Relaxed structures from a DFT study of interstitial Zn in Si2CN4 (Aea2)

They can include metastable forms and reference structures, such as a clean host or a free molecule. Learned potentials proposed many of the starting structures, and made any amorphous part.

A periodic cell (C12N48Si24Zn, charge -2), relaxed in HSE06:
85
Lattice="10.9346 0 0 5.4673 -6.963 -7.2743 5.4673 6.963 -7.2743" pbc="T T T"
C 16.417 -0.027 -14.323
C 21.169 0.011 -13.736
C 19.966 0.058 -12.659
N 19.53 1.246 -12.375
N 19.533 -1.07 -12.166
N 13.842 -1.241 -11.861
C 13.682 -0.053 -11.88
N 13.523 1.135 -11.845
Si 7.713 -4.245 -9.722
Si 13.124 -4.184 -9.712
Si 10.375 -2.861 -9.707
Si 15.906 -2.912 -9.688
Si 11.46 2.782 -9.72
Si 16.99 2.769 -9.726
Si 14.224 4.085 -9.718
Si 8.77 4.252 -9.731
N 16.303 -1.263 -9.481
C 16.48 -0.073 -9.481
C 10.946 -0.048 -9.494
N 11.111 1.139 -9.504
N 10.803 -1.237 -9.424
N 16.648 1.118 -9.424
N 11.61 -3.827 -8.968
N 14.358 -3.228 -8.971
N 12.987 3.135 -8.971
N 7.532 3.222 -8.967
N 15.742 3.744 -8.966
N 17.074 -3.934 -8.932
N 8.863 -3.168 -8.944
N 10.256 3.716 -8.947
Si 11.461 -4.164 -7.287
Si 8.688 -2.867 -7.272
Si 14.208 -2.849 -7.297
Si 7.667 2.816 -7.308
Si 13.109 2.767 -7.29
Si 10.398 4.121 -7.294
Si 15.819 4.136 -7.261
Si 5.92 -4.303 -7.231
N 13.938 -1.198 -7.091
C 13.641 -0.042 -7.102
N 13.339 1.114 -7.076
N 8.021 1.159 -7.085
N 11.143 -5.807 -7.011
N 8.313 -1.226 -6.962
C 8.167 -0.034 -7.049
N 10.764 5.751 -7.019
N 16.057 5.807 -7.014
N 5.474 -5.904 -6.89
N 12.941 -3.722 -6.555
N 15.714 -3.197 -6.551
N 7.488 -3.885 -6.534
N 10.22 -3.226 -6.534
N 6.166 3.208 -6.535
N 11.611 3.16 -6.535
N 14.353 3.636 -6.533
N 8.891 3.75 -6.523
Si 13.299 -4.279 -4.931
Si 7.685 -4.193 -4.857
Si 10.48 -2.901 -4.861
Si 4.948 -2.839 -4.875
Si 5.971 2.801 -4.865
Si 11.51 2.806 -4.852
Si 14.208 4.247 -4.899
Si 8.738 4.083 -4.845
N 5.442 -1.227 -4.718
C 5.511 -0.032 -4.703
N 5.63 1.161 -4.683
N 10.849 -1.25 -4.607
C 11.031 -0.058 -4.635
N 11.199 1.132 -4.625
N 11.701 -3.92 -4.148
N 6.181 -3.804 -4.112
N 3.451 -3.187 -4.115
N 8.94 -3.247 -4.115
N 7.5 3.135 -4.113
N 12.959 3.307 -4.089
N 10.235 3.693 -4.093
N 4.767 3.754 -4.103
N 2.837 1.183 -2.422
N 3.266 -1.079 -2.341
N 8.386 -1.235 -2.219
C 8.201 -0.05 -2.233
N 8.028 1.137 -2.201
C 2.522 -0.038 -2.075
Zn 1.005 -0.276 -0.896

A periodic cell (C12N48Si24Zn, charge -3, net moment 1 μB), relaxed in HSE06:
85
Lattice="10.9346 0 0 5.4673 -6.963 -7.2743 5.4673 6.963 -7.2743" pbc="T T T"
C 16.42 -0.028 -14.329
C 21.085 0.013 -13.672
C 19.986 0.055 -12.671
N 19.546 1.244 -12.268
N 19.475 -1.079 -12.177
N 13.853 -1.237 -11.866
C 13.683 -0.05 -11.887
N 13.524 1.138 -11.849
Si 7.71 -4.247 -9.723
Si 13.128 -4.183 -9.717
Si 10.376 -2.862 -9.722
Si 15.915 -2.913 -9.692
Si 11.464 2.785 -9.726
Si 16.994 2.773 -9.733
Si 14.236 4.081 -9.721
Si 8.765 4.264 -9.73
N 16.285 -1.256 -9.493
C 16.474 -0.069 -9.491
C 10.952 -0.047 -9.503
N 11.125 1.139 -9.501
N 10.808 -1.236 -9.436
N 16.648 1.12 -9.428
N 11.616 -3.821 -8.972
N 14.364 -3.231 -8.977
N 12.992 3.137 -8.978
N 7.54 3.211 -8.974
N 10.259 3.718 -8.954
N 15.75 3.739 -8.973
N 17.085 -3.911 -8.932
N 8.872 -3.173 -8.949
Si 11.475 -4.164 -7.29
Si 8.695 -2.876 -7.278
Si 14.214 -2.858 -7.298
Si 7.669 2.813 -7.315
Si 13.117 2.768 -7.295
Si 10.402 4.12 -7.301
Si 15.83 4.164 -7.258
Si 5.9 -4.331 -7.232
N 13.921 -1.204 -7.107
C 8.193 -0.036 -7.061
C 13.622 -0.049 -7.117
N 13.31 1.104 -7.093
N 8.052 1.158 -7.095
N 11.142 -5.808 -7.026
N 8.339 -1.227 -6.974
N 10.766 5.751 -7.021
N 16.073 5.786 -6.963
N 5.428 -5.883 -6.902
N 12.953 -3.733 -6.557
N 15.722 -3.173 -6.554
N 6.168 3.173 -6.552
N 7.487 -3.874 -6.544
N 10.229 -3.232 -6.538
N 11.615 3.163 -6.538
N 14.369 3.605 -6.537
N 8.896 3.747 -6.53
Si 13.32 -4.301 -4.921
Si 7.678 -4.19 -4.872
Si 10.483 -2.908 -4.863
Si 4.942 -2.835 -4.876
Si 5.975 2.804 -4.88
Si 11.517 2.808 -4.854
Si 8.741 4.084 -4.853
Si 14.205 4.264 -4.913
N 5.454 -1.225 -4.7
C 5.525 -0.031 -4.688
N 5.649 1.161 -4.665
N 10.84 -1.25 -4.62
C 11.022 -0.058 -4.644
N 11.187 1.133 -4.638
N 11.703 -3.915 -4.152
N 6.18 -3.798 -4.116
N 8.94 -3.252 -4.122
N 3.439 -3.146 -4.122
N 7.504 3.14 -4.118
N 12.968 3.293 -4.095
N 4.772 3.746 -4.112
N 10.238 3.695 -4.099
N 2.813 1.175 -2.396
N 3.237 -1.078 -2.289
N 8.38 -1.238 -2.238
C 8.202 -0.052 -2.24
N 8.022 1.135 -2.216
C 2.492 -0.036 -2.006
Zn 0.991 -0.236 -0.784

A periodic cell (C12N48Si24Zn, charge -4), relaxed in HSE06:
85
Lattice="10.9346 0 0 5.4673 -6.963 -7.2743 5.4673 6.963 -7.2743" pbc="T T T"
C 10.937 0.039 -14.283
N 13.872 -1.152 -11.852
N 19.33 -1.15 -11.904
C 13.706 0.041 -11.893
C 19.154 0.035 -11.893
N 13.523 1.231 -11.881
N 19.009 1.224 -11.848
Si 7.681 -4.104 -9.673
Si 10.386 -2.78 -9.69
Si 15.849 -2.836 -9.697
Si 11.456 2.848 -9.679
Si 16.865 2.85 -9.67
Si 8.701 4.161 -9.667
Si 13.089 -4.245 -9.64
N 10.762 -1.143 -9.566
Si 14.098 4.334 -9.612
N 16.166 -1.17 -9.488
C 10.895 0.042 -9.517
N 11.076 1.221 -9.456
C 16.331 0.021 -9.446
N 16.433 1.218 -9.378
N 12.982 3.123 -8.953
N 11.612 -3.659 -8.932
N 17.1 -3.741 -8.911
N 14.357 -3.246 -8.93
N 8.878 -3.115 -8.931
N 7.464 3.208 -8.936
N 10.202 3.756 -8.945
N 15.672 3.864 -8.926
C 8.125 0.018 -7.721
N 11.269 5.718 -7.371
Si 11.446 -4.248 -7.297
Si 14.165 -2.845 -7.269
Si 7.725 2.786 -7.267
Si 13.125 2.816 -7.269
Si 15.865 4.175 -7.256
Si 10.54 4.258 -7.293
N 11.274 -5.895 -7.231
Si 6.019 -4.093 -7.237
Si 8.749 -2.682 -7.24
N 13.843 -1.192 -7.08
C 13.695 -0.002 -7.07
N 5.679 -5.743 -6.991
N 13.584 1.19 -7.044
N 5.273 5.82 -6.956
N 8.398 -1.053 -6.929
N 8.025 1.15 -6.949
N 12.947 -3.755 -6.488
N 7.512 -3.702 -6.491
N 10.228 -3.242 -6.492
N 15.689 -3.176 -6.498
N 11.624 3.124 -6.494
N 6.186 3.243 -6.511
N 14.362 3.77 -6.499
N 8.939 3.857 -6.542
Zn 8.878 0.263 -5.403
Si 8.758 4.145 -4.853
Si 7.704 -4.061 -4.816
Si 13.086 -4.115 -4.821
Si 4.908 -2.803 -4.825
Si 10.426 -2.71 -4.824
Si 11.485 2.678 -4.809
Si 6.015 2.856 -4.847
Si 14.188 4.163 -4.835
N 5.259 -1.156 -4.602
C 5.429 0.031 -4.627
C 10.655 0.045 -4.633
N 5.588 1.219 -4.611
N 11.074 -1.202 -4.548
N 11.474 1.066 -4.462
N 11.567 -3.835 -4.075
N 6.149 -3.75 -4.087
N 3.393 -3.152 -4.077
N 7.524 3.178 -4.077
N 12.975 3.251 -4.057
N 10.249 3.739 -4.088
N 4.777 3.799 -4.096
N 8.863 -3.063 -4.037
C 2.754 0.041 -2.151
N 2.906 -1.15 -2.135
N 2.629 1.235 -2.092
N 7.821 1.122 -2.048
N 8.083 -1.163 -1.877
C 7.496 -0.04 -1.549
C 6.258 -0.067 -0.433

A periodic cell (C12N48Si24Zn, charge +2), relaxed in DD-RSH-CAM:
85
Lattice="10.9346 0 0 5.4673 -6.963 -7.2743 5.4673 6.963 -7.2743" pbc="T T T"
C 16.406 0.011 -14.357
C 10.958 0.009 -14.302
N 13.796 -1.085 -11.856
C 19.107 -0.047 -11.901
C 13.68 0.107 -11.896
N 18.924 1.13 -11.912
N 13.563 1.286 -11.889
N 19.283 -1.227 -11.846
Si 7.665 -4.2 -9.689
Si 13.151 -4.114 -9.701
Si 10.404 -2.826 -9.704
Si 15.886 -2.814 -9.67
Si 11.479 2.807 -9.697
Si 16.939 2.792 -9.668
Si 8.739 4.102 -9.682
Si 14.22 4.123 -9.661
N 10.748 -1.193 -9.481
C 10.95 -0.016 -9.521
N 11.151 1.159 -9.517
N 16.221 -1.188 -9.415
C 16.39 -0.01 -9.447
N 16.559 1.17 -9.427
N 11.651 -3.782 -8.957
N 17.103 -3.783 -8.932
N 8.906 -3.237 -8.946
N 14.376 -3.23 -8.924
N 7.532 3.116 -8.915
N 12.985 3.189 -8.929
N 10.248 3.74 -8.93
N 15.726 3.777 -8.926
Si 6.002 -4.14 -7.255
Si 11.477 -4.145 -7.273
Si 8.75 -2.827 -7.298
Si 14.197 -2.82 -7.255
Si 13.138 2.802 -7.256
Si 10.42 4.166 -7.28
Si 15.875 4.165 -7.256
N 8.435 -1.111 -7.163
Si 7.686 2.844 -7.24
N 11.113 -5.773 -7.076
N 13.836 -1.186 -7.064
C 13.641 -0.012 -7.058
N 10.768 5.796 -7.055
N 5.714 -5.783 -7.003
C 8.264 0.032 -6.978
N 13.433 1.162 -7
N 16.2 5.8 -7.015
N 8.133 1.221 -6.654
N 12.972 -3.776 -6.506
N 7.5 -3.678 -6.505
N 10.25 -3.173 -6.517
N 15.702 -3.197 -6.505
N 6.173 3.203 -6.512
N 11.631 3.212 -6.507
N 14.376 3.743 -6.509
N 8.907 3.814 -6.497
Si 5.976 2.817 -4.862
Si 11.441 2.856 -4.85
Si 8.748 4.297 -4.857
Si 13.146 -4.19 -4.843
Si 7.683 -4.054 -4.841
Si 4.918 -2.821 -4.837
Si 10.443 -2.843 -4.841
Si 14.179 4.115 -4.843
N 10.849 -1.155 -4.658
C 10.865 0.018 -4.683
N 10.717 1.244 -4.666
Zn 8.648 1.475 -4.668
N 5.198 -1.15 -4.628
C 5.49 -0.002 -4.643
N 5.839 1.15 -4.617
N 11.647 -3.778 -4.066
N 6.184 -3.71 -4.077
N 3.435 -3.247 -4.074
N 8.914 -3.088 -4.082
N 12.957 3.123 -4.095
N 7.556 3.2 -4.144
N 4.761 3.728 -4.088
N 10.223 3.815 -4.083
N 8.157 1.171 -2.635
C 8.269 -0.009 -2.314
N 2.878 -1.235 -2.174
C 2.71 -0.055 -2.207
N 2.53 1.125 -2.206
N 8.415 -1.157 -2.112

A periodic cell (C12N48Si24Zn, charge +1, net moment 1 μB), relaxed in DD-RSH-CAM:
85
Lattice="10.9346 0 0 5.4673 -6.963 -7.2743 5.4673 6.963 -7.2743" pbc="T T T"
C 10.921 -0.039 -14.345
C 16.452 -0.019 -14.348
N 19.312 -1.224 -11.895
C 19.112 -0.05 -11.924
N 18.911 1.124 -11.917
N 13.852 -1.198 -11.78
C 13.656 -0.029 -11.804
N 13.464 1.157 -11.835
Si 13.134 -4.167 -9.685
Si 7.669 -4.134 -9.693
Si 10.409 -2.818 -9.69
Si 15.865 -2.829 -9.686
Si 11.444 2.816 -9.682
Si 16.93 2.797 -9.686
Si 8.719 4.113 -9.716
Si 14.192 4.132 -9.675
N 10.729 -1.175 -9.474
N 16.212 -1.195 -9.453
C 10.902 0.004 -9.493
C 16.416 -0.02 -9.472
N 11.074 1.184 -9.474
N 16.621 1.154 -9.45
N 11.634 -3.763 -8.928
N 17.1 -3.778 -8.927
N 8.9 -3.202 -8.922
N 14.368 -3.228 -8.926
N 7.493 3.215 -8.92
N 12.953 3.186 -8.931
N 15.696 3.733 -8.927
N 10.219 3.784 -8.933
Si 5.976 -4.168 -7.272
Si 11.456 -4.144 -7.268
Si 8.732 -2.796 -7.26
Si 14.189 -2.848 -7.263
Si 7.679 2.828 -7.254
Si 13.124 2.774 -7.269
Si 10.42 4.133 -7.259
Si 15.851 4.098 -7.261
Zn 8.306 -6.019 -7.11
N 5.784 -5.843 -7.055
N 11.006 -5.779 -7.061
C 13.656 -0.041 -7.066
N 13.448 1.131 -7.072
N 8.301 -1.193 -6.995
N 13.863 -1.215 -7.018
C 8.175 -0.002 -7.044
N 8.042 1.18 -7.049
N 10.876 5.762 -7.048
N 16.13 5.77 -7.048
N 7.545 -3.88 -6.524
N 12.963 -3.805 -6.508
N 10.229 -3.198 -6.501
N 15.7 -3.246 -6.505
N 6.171 3.195 -6.501
N 11.622 3.159 -6.505
N 14.359 3.705 -6.504
N 8.903 3.795 -6.496
Si 7.667 -4.153 -4.793
Si 13.128 -4.196 -4.842
Si 4.925 -2.838 -4.843
Si 10.406 -2.831 -4.827
Si 5.995 2.795 -4.836
Si 11.456 2.788 -4.835
Si 8.73 4.121 -4.815
Si 14.196 4.105 -4.842
C 5.449 -0.022 -4.659
N 5.239 -1.196 -4.643
N 10.75 -1.198 -4.604
C 10.931 -0.021 -4.616
N 5.653 1.152 -4.633
N 11.116 1.156 -4.577
N 6.164 -3.761 -4.077
N 11.629 -3.791 -4.082
N 3.435 -3.261 -4.09
N 8.896 -3.209 -4.073
N 7.502 3.166 -4.08
N 12.968 3.159 -4.082
N 4.764 3.737 -4.075
N 10.24 3.748 -4.078
N 2.886 -1.169 -2.386
C 2.722 -0.005 -2.318
N 8.39 -1.192 -2.191
C 8.183 -0.019 -2.201
N 7.975 1.154 -2.163
N 2.579 1.179 -2.076

A periodic cell (C12N48Si24Zn), relaxed in DD-RSH-CAM:
85
Lattice="10.9346 0 0 5.4673 -6.963 -7.2743 5.4673 6.963 -7.2743" pbc="T T T"
C 10.969 0.006 -14.333
C 16.369 0.044 -14.33
N 13.815 -1.164 -11.896
N 19.309 -1.148 -11.922
C 13.668 0.023 -11.911
C 19.138 0.03 -11.941
N 13.522 1.21 -11.887
N 18.969 1.209 -11.921
Si 7.662 -4.128 -9.701
Si 10.4 -2.784 -9.696
Si 15.866 -2.793 -9.693
Si 11.47 2.848 -9.691
Si 16.936 2.841 -9.697
Si 8.74 4.184 -9.7
Si 14.208 4.188 -9.653
Si 13.126 -4.132 -9.649
N 10.702 -1.138 -9.458
N 16.191 -1.146 -9.514
C 10.928 0.031 -9.495
C 16.407 0.026 -9.505
N 11.154 1.201 -9.492
N 16.625 1.197 -9.455
N 11.626 -3.713 -8.922
N 17.102 -3.725 -8.929
N 8.916 -3.235 -8.946
N 14.365 -3.173 -8.932
N 12.97 3.233 -8.93
N 7.484 3.292 -8.945
N 10.233 3.777 -8.927
N 15.708 3.768 -8.923
C 8.199 0.02 -7.364
Si 5.999 -4.129 -7.265
Si 11.447 -4.103 -7.258
Si 8.718 -2.805 -7.3
Si 14.198 -2.789 -7.265
N 8.312 -1.164 -7.289
N 8.084 1.205 -7.332
Si 7.679 2.846 -7.303
Si 13.14 2.846 -7.266
Si 10.397 4.18 -7.262
Si 15.893 4.154 -7.258
N 5.671 -5.775 -7.052
N 13.892 -1.142 -7.053
C 13.673 0.03 -7.075
N 13.454 1.201 -7.059
N 11.087 -5.741 -7.023
N 5.337 5.788 -7.024
N 10.711 5.829 -7.047
N 7.501 -3.728 -6.501
N 12.955 -3.717 -6.507
N 15.697 -3.194 -6.507
N 10.217 -3.142 -6.506
N 6.181 3.184 -6.505
N 11.639 3.249 -6.508
N 8.897 3.764 -6.501
N 14.382 3.776 -6.508
Si 7.69 -4.104 -4.83
Si 13.136 -4.122 -4.847
Si 4.93 -2.798 -4.845
Si 10.424 -2.779 -4.835
Si 5.976 2.828 -4.832
Si 11.478 2.851 -4.845
Si 8.712 4.149 -4.831
Si 14.204 4.182 -4.847
Zn 8.217 0.063 -4.707
N 10.932 -1.177 -4.614
N 5.204 -1.141 -4.636
C 5.329 0.042 -4.638
C 11.083 0.008 -4.645
N 5.459 1.231 -4.597
N 11.226 1.189 -4.636
N 11.623 -3.771 -4.095
N 6.176 -3.719 -4.082
N 3.432 -3.185 -4.085
N 8.908 -3.126 -4.063
N 7.491 3.181 -4.059
N 12.972 3.249 -4.084
N 4.78 3.827 -4.094
N 10.223 3.76 -4.082
N 2.99 -1.134 -2.206
C 2.735 0.028 -2.233
N 2.481 1.189 -2.219
N 8.436 -1.144 -1.993
C 8.2 0.028 -2.024
N 7.964 1.201 -1.986

A periodic cell (C12N48Si24Zn, charge -1, net moment 1 μB), relaxed in DD-RSH-CAM:
85
Lattice="10.9346 0 0 5.4673 -6.963 -7.2743 5.4673 6.963 -7.2743" pbc="T T T"
C 10.936 -0.036 -14.369
Zn 16.396 -0.344 -12.118
N 13.782 -1.224 -11.897
N 19.352 -1.171 -11.937
C 13.563 -0.049 -11.911
C 19.228 0.018 -11.937
N 13.379 1.127 -11.899
N 19.073 1.198 -11.914
C 16.424 -0.067 -10.052
Si 13.137 -4.189 -9.676
Si 7.664 -4.138 -9.692
Si 10.413 -2.834 -9.675
Si 15.88 -2.757 -9.688
Si 16.931 2.668 -9.711
Si 11.442 2.832 -9.665
Si 8.713 4.144 -9.671
Si 14.217 4.086 -9.69
N 10.774 -1.184 -9.467
C 10.914 0.003 -9.474
N 16.63 1.082 -9.493
N 16.202 -1.176 -9.413
N 11.051 1.189 -9.445
N 11.624 -3.809 -8.925
N 17.092 -3.793 -8.944
N 8.898 -3.201 -8.93
N 14.368 -3.245 -8.939
N 7.506 3.163 -8.939
N 12.963 3.174 -8.926
N 15.714 3.694 -8.947
N 10.244 3.828 -8.909
Si 5.99 -4.17 -7.283
Si 8.728 -2.838 -7.256
Si 14.205 -2.84 -7.283
Si 7.667 2.782 -7.278
Si 13.134 2.786 -7.259
Si 15.88 4.096 -7.293
Si 11.46 -4.219 -7.247
Si 10.407 4.192 -7.221
N 5.667 -5.823 -7.059
C 13.667 -0.028 -7.065
N 16.204 5.752 -7.088
N 8.39 -1.203 -7.015
N 13.854 -1.203 -7.032
C 8.196 -0.027 -7.044
N 13.452 1.145 -7.039
N 8.028 1.151 -7.009
N 11.143 -5.838 -6.859
N 10.756 5.81 -6.737
N 7.494 -3.794 -6.506
N 12.974 -3.775 -6.518
N 10.233 -3.229 -6.512
N 15.696 -3.247 -6.5
N 6.174 3.187 -6.498
N 11.63 3.178 -6.508
N 8.889 3.736 -6.51
N 14.376 3.729 -6.51
Si 13.155 -4.131 -4.851
Si 7.649 -4.17 -4.837
Si 10.413 -2.857 -4.846
Si 4.936 -2.832 -4.843
Si 5.987 2.796 -4.839
Si 11.459 2.8 -4.841
Si 8.71 4.091 -4.843
Si 14.21 4.135 -4.848
N 5.314 -1.196 -4.654
C 5.455 -0.014 -4.658
N 10.707 -1.195 -4.629
C 10.93 -0.024 -4.637
N 11.15 1.149 -4.604
N 5.595 1.169 -4.616
N 6.158 -3.769 -4.065
N 11.654 -3.775 -4.099
N 8.907 -3.265 -4.086
N 3.436 -3.182 -4.071
N 7.494 3.148 -4.075
N 12.964 3.216 -4.086
N 4.773 3.76 -4.076
N 10.228 3.753 -4.104
N 2.867 -1.182 -2.173
N 8.415 -1.225 -2.213
C 8.202 -0.052 -2.222
C 2.727 0.002 -2.218
N 7.994 1.122 -2.197
N 2.581 1.185 -2.225
C 5.456 -0.017 -0.078

A periodic cell (C12N48Si24Zn, charge -2), relaxed in DD-RSH-CAM:
85
Lattice="10.9346 0 0 5.4673 -6.963 -7.2743 5.4673 6.963 -7.2743" pbc="T T T"
C 16.419 -0.028 -14.348
C 21.155 0.016 -13.743
C 19.948 0.055 -12.66
N 19.483 1.223 -12.373
N 19.565 -1.087 -12.181
N 13.88 -1.226 -11.894
C 13.689 -0.049 -11.906
N 13.497 1.126 -11.879
Si 7.719 -4.254 -9.713
Si 13.131 -4.178 -9.702
Si 10.379 -2.858 -9.699
Si 15.914 -2.909 -9.68
Si 11.464 2.788 -9.71
Si 16.988 2.771 -9.711
Si 14.229 4.091 -9.708
Si 8.765 4.239 -9.723
N 10.77 -1.218 -9.456
N 16.27 -1.249 -9.495
C 16.466 -0.07 -9.499
C 10.948 -0.041 -9.515
N 11.148 1.134 -9.525
N 16.65 1.113 -9.455
N 11.627 -3.799 -8.951
N 14.376 -3.246 -8.955
N 12.984 3.161 -8.955
N 17.088 -3.911 -8.912
N 8.88 -3.196 -8.928
N 7.527 3.218 -8.949
N 10.251 3.706 -8.934
N 15.738 3.741 -8.944
Si 11.466 -4.166 -7.279
Si 8.692 -2.874 -7.266
Si 14.206 -2.844 -7.29
Si 7.672 2.81 -7.295
Si 13.117 2.77 -7.282
Si 10.408 4.118 -7.287
Si 5.91 -4.293 -7.219
Si 15.825 4.141 -7.241
N 13.929 -1.191 -7.119
C 8.171 -0.038 -7.064
C 13.636 -0.04 -7.125
N 7.995 1.144 -7.088
N 13.335 1.109 -7.107
N 11.166 -5.818 -7.049
N 8.347 -1.219 -6.996
N 10.743 5.761 -7.043
N 16.04 5.813 -7.001
N 5.452 -5.901 -6.905
N 7.477 -3.868 -6.517
N 12.943 -3.716 -6.542
N 10.215 -3.249 -6.516
N 15.701 -3.199 -6.529
N 6.181 3.221 -6.519
N 11.627 3.174 -6.516
N 14.367 3.619 -6.518
N 8.908 3.729 -6.511
Si 13.3 -4.284 -4.925
Si 10.481 -2.899 -4.852
Si 4.948 -2.834 -4.858
Si 5.983 2.802 -4.856
Si 14.219 4.235 -4.889
Si 7.687 -4.19 -4.846
Si 11.513 2.803 -4.839
Si 8.745 4.086 -4.84
N 5.397 -1.21 -4.718
C 11.024 -0.057 -4.657
C 5.513 -0.026 -4.703
N 5.676 1.155 -4.688
N 10.825 -1.239 -4.632
N 11.205 1.124 -4.648
N 11.709 -3.895 -4.127
N 6.194 -3.78 -4.095
N 8.951 -3.264 -4.097
N 3.463 -3.215 -4.1
N 7.5 3.162 -4.094
N 12.965 3.297 -4.079
N 4.768 3.729 -4.086
N 10.235 3.687 -4.079
N 3.233 -1.096 -2.362
N 2.809 1.168 -2.417
C 8.204 -0.044 -2.255
N 8.415 -1.218 -2.247
N 8.005 1.132 -2.228
C 2.509 -0.054 -2.081
Zn 0.982 -0.26 -0.886

A periodic cell (C12N48Si24Zn, charge -3, net moment 1 μB), relaxed in DD-RSH-CAM:
85
Lattice="10.9346 0 0 5.4673 -6.963 -7.2743 5.4673 6.963 -7.2743" pbc="T T T"
C 16.424 -0.029 -14.355
C 21.07 0.018 -13.677
C 19.969 0.048 -12.677
N 19.491 1.218 -12.287
N 19.506 -1.099 -12.187
N 13.889 -1.222 -11.899
C 13.69 -0.046 -11.912
N 13.501 1.13 -11.88
Si 7.714 -4.256 -9.71
Si 13.136 -4.179 -9.707
Si 10.381 -2.859 -9.714
Si 15.919 -2.908 -9.682
Si 11.467 2.791 -9.714
Si 16.993 2.774 -9.72
Si 14.241 4.089 -9.71
Si 8.76 4.25 -9.722
N 10.774 -1.217 -9.467
N 16.257 -1.243 -9.504
C 16.465 -0.066 -9.507
C 10.951 -0.039 -9.526
N 11.155 1.136 -9.523
N 16.654 1.113 -9.458
N 11.633 -3.794 -8.956
N 14.379 -3.247 -8.958
N 7.534 3.208 -8.954
N 12.987 3.163 -8.959
N 15.745 3.731 -8.953
N 17.096 -3.889 -8.914
N 8.888 -3.2 -8.934
N 10.253 3.71 -8.939
Si 11.478 -4.165 -7.283
Si 8.698 -2.881 -7.272
Si 14.211 -2.852 -7.288
Si 7.672 2.806 -7.3
Si 13.126 2.77 -7.284
Si 10.409 4.119 -7.291
Si 5.89 -4.324 -7.219
Si 15.834 4.169 -7.239
N 11.166 -5.818 -7.064
N 13.916 -1.196 -7.133
C 8.196 -0.039 -7.073
C 13.62 -0.046 -7.141
N 8.027 1.143 -7.095
N 13.312 1.101 -7.125
N 8.371 -1.22 -7.006
N 10.748 5.761 -7.046
N 16.055 5.787 -6.956
N 5.406 -5.876 -6.917
N 7.478 -3.854 -6.524
N 12.951 -3.723 -6.543
N 10.223 -3.254 -6.52
N 15.71 -3.175 -6.532
N 6.181 3.188 -6.532
N 11.63 3.176 -6.523
N 14.381 3.59 -6.521
N 8.91 3.727 -6.515
Si 13.321 -4.305 -4.917
Si 7.679 -4.187 -4.86
Si 10.483 -2.905 -4.854
Si 4.944 -2.83 -4.862
Si 5.986 2.805 -4.866
Si 14.214 4.248 -4.904
Si 11.521 2.806 -4.844
Si 8.751 4.09 -4.845
N 5.41 -1.208 -4.703
C 11.017 -0.056 -4.665
C 5.527 -0.025 -4.689
N 11.194 1.126 -4.66
N 5.695 1.155 -4.671
N 10.82 -1.238 -4.645
N 11.711 -3.891 -4.132
N 6.192 -3.775 -4.097
N 8.948 -3.266 -4.104
N 3.457 -3.183 -4.103
N 7.506 3.167 -4.1
N 12.971 3.283 -4.082
N 4.772 3.724 -4.095
N 10.24 3.687 -4.084
N 2.786 1.161 -2.392
N 8.411 -1.219 -2.264
N 3.204 -1.095 -2.318
C 8.209 -0.045 -2.261
N 8.005 1.131 -2.242
C 2.478 -0.053 -2.02
Zn 0.96 -0.231 -0.789

A periodic cell (C12N48Si24Zn, charge -4), relaxed in DD-RSH-CAM:
85
Lattice="10.9346 0 0 5.4673 -6.963 -7.2743 5.4673 6.963 -7.2743" pbc="T T T"
C 10.937 0.035 -14.304
N 13.881 -1.141 -11.867
N 19.357 -1.147 -11.925
C 13.7 0.042 -11.899
C 19.151 0.027 -11.914
N 13.501 1.222 -11.884
N 18.972 1.204 -11.875
Si 7.683 -4.107 -9.662
Si 10.39 -2.784 -9.676
Si 15.852 -2.831 -9.682
Si 11.456 2.84 -9.671
Si 16.871 2.853 -9.66
Si 8.708 4.158 -9.659
Si 13.093 -4.243 -9.629
N 10.726 -1.137 -9.576
Si 14.093 4.328 -9.602
N 16.147 -1.16 -9.484
C 10.893 0.035 -9.538
C 16.335 0.022 -9.456
N 11.099 1.204 -9.494
N 16.466 1.208 -9.407
N 17.107 -3.728 -8.896
N 11.627 -3.64 -8.915
N 14.368 -3.257 -8.91
N 8.891 -3.139 -8.913
N 12.967 3.138 -8.929
N 7.462 3.227 -8.919
N 10.201 3.737 -8.931
N 15.663 3.844 -8.906
C 8.124 0.016 -7.726
N 11.235 5.743 -7.397
N 11.308 -5.878 -7.252
Si 11.453 -4.235 -7.286
Si 14.173 -2.842 -7.255
Si 7.728 2.786 -7.256
Si 13.127 2.814 -7.254
Si 10.544 4.27 -7.292
Si 6.021 -4.1 -7.228
Si 8.745 -2.687 -7.229
Si 15.868 4.172 -7.244
N 13.878 -1.183 -7.088
C 13.696 -0.005 -7.079
N 13.548 1.175 -7.06
N 5.694 -5.756 -7.014
N 8.018 1.15 -6.963
N 5.256 5.827 -6.984
N 8.398 -1.055 -6.94
N 7.506 -3.699 -6.473
N 12.949 -3.738 -6.473
N 10.225 -3.239 -6.477
N 15.688 -3.196 -6.48
N 11.639 3.16 -6.477
N 6.194 3.255 -6.493
N 8.951 3.845 -6.524
N 14.374 3.75 -6.482
Zn 8.837 0.247 -5.404
Si 7.705 -4.064 -4.803
Si 13.089 -4.121 -4.814
Si 4.912 -2.805 -4.815
Si 10.434 -2.704 -4.811
Si 11.484 2.694 -4.803
Si 6.018 2.852 -4.835
Si 8.762 4.152 -4.841
Si 14.191 4.158 -4.824
N 11.053 -1.187 -4.556
N 5.235 -1.149 -4.624
C 5.432 0.028 -4.646
C 10.641 0.057 -4.648
N 5.622 1.204 -4.635
N 11.452 1.08 -4.496
N 11.585 -3.808 -4.055
N 6.16 -3.73 -4.07
N 3.407 -3.181 -4.061
N 7.521 3.191 -4.062
N 10.245 3.743 -4.069
N 4.77 3.777 -4.076
N 8.874 -3.079 -4.024
N 12.972 3.26 -4.04
N 2.934 -1.144 -2.168
C 2.755 0.036 -2.178
N 7.802 1.118 -2.067
N 2.601 1.219 -2.123
N 8.079 -1.16 -1.896
C 7.49 -0.041 -1.57
C 6.251 -0.057 -0.454
